Crystal record: Ba4HfV3O12 (Cmmm)

The starting structure is that of Sr4HfTi3O12 (Cmmm), with Ti replaced by V, and Sr replaced by Ba.

Method
VASP relaxed the atoms and the lattice in PBE+U, with PBE PAW potentials (O, V_pv, Ba_sv_GW, Hf_pv), a 520 eV cutoff, Gaussian smearing of 0.05 eV, U = 3.25 eV on V d and 3×3×6 k-points along the computed cell's own vectors. r2SCAN was run once at that geometry, with no U, from the same starting spins. The spins are collinear and spin–orbit coupling is left out, so no moment has an orbital part. An atom's moment is the part within a sphere round it, so the atoms' moments needn't add up to the cell's. In a test, such moments on V to Ni lay typically 0.2 to 0.4 μB from measured ordered moments. In a test, a search of spin orders like the one below ended with antiparallel spins for three in four known antiferromagnets, and with parallel ones for seven in eight ferromagnets.

Computing times, on virtual CPUs of a shared Intel Xeon server
Method | k-points | Work | Runs | Total CPU time
PBE+U (VASP) | 3×3×6 | 1 cell of 20 atoms, relaxed | 14 | 8.6 h
r2SCAN (VASP) | 3×3×6 | 1 cell of 20 atoms, fixed geometry | 1 | 52 min
A total includes any relaxation, mostly from another method's geometry, and further runs for band edges, spin states, other properties or references, whose cells and meshes can differ.

The PBE+U formation energy is against the pure elements, each relaxed by the same method but with no U on V. It includes the fitted corrections of Wang et al. (2021) that the Materials Project uses: −0.687 eV for each O and −1.700 eV for each V. In a test on known compounds, such values lay typically 0.05 eV per atom from measured enthalpies, and over 0.18 in one case of ten. It doesn't show whether the crystal is stable against other compounds.

Structure
The crystal is orthorhombic (Cmmm). Its 20-atom cell in JSON:
{"lattice_angstrom": [[3.9896, -8.2044, 0.0], [3.9896, 8.2044, 0.0], [0.0, 0.0, 4.0862]], "species": ["O", "O", "O", "O", "O", "O", "O", "O", "O", "O", "O", "O", "V", "V", "V", "Ba", "Ba", "Ba", "Ba", "Hf"], "fractional": [[0.3844, 0.6156, 0.0], [0.6156, 0.3844, 0.0], [0.8736, 0.1264, 0.0], [0.1264, 0.8736, 0.0], [0.5, 0.0, 0.0], [0.7373, 0.7373, 0.0], [0.0, 0.5, 0.0], [0.2627, 0.2627, 0.0], [0.253, 0.747, 0.5], [0.5, 0.5, 0.5], [0.747, 0.253, 0.5], [0.0, 0.0, 0.5], [0.2486, 0.7514, 0.0], [0.5, 0.5, 0.0], [0.7514, 0.2486, 0.0], [0.6175, 0.8746, 0.5], [0.8746, 0.6175, 0.5], [0.1254, 0.3825, 0.5], [0.3825, 0.1254, 0.5], [0.0, 0.0, 0.0]]}

Spin moments in μB, in the same order of atoms:
PBE+U: −0.02 −0.02 0.00 0.00 −0.10 −0.01 −0.10 −0.01 0.00 0.00 0.00 0.00 1.47 0.13 1.47 0.00 0.00 0.00 0.00 0.01
r2SCAN: −0.03 −0.03 0.00 0.00 −0.09 0.00 −0.09 0.00 −0.06 −0.02 −0.06 0.00 1.38 0.37 1.38 0.00 0.00 0.00 0.00 0.02

Results
Net spin moment of the 20-atom cell: PBE+U gives 3.00 μB, r2SCAN gives 3.00 μB
Formation energy: PBE+U gives −3.081 eV/atom
Volume: PBE+U gives 13.38 Å³ per atom

In PBE+U the state given has parallel spins, and a gap at the computed k-points. Its spins started with sizes of 3 μB on V. The crystal was first relaxed from a start with parallel spins, and one other pattern of signs was then tried at that geometry. The first state is the one given. The other had antiparallel spins that cancel, and lay 81 meV per atom of V above it. An order that wasn't tried may lie lower. The relaxation kept the symmetry of the atoms and their starting spins. Any distortions of under 0.02 Å were then averaged out.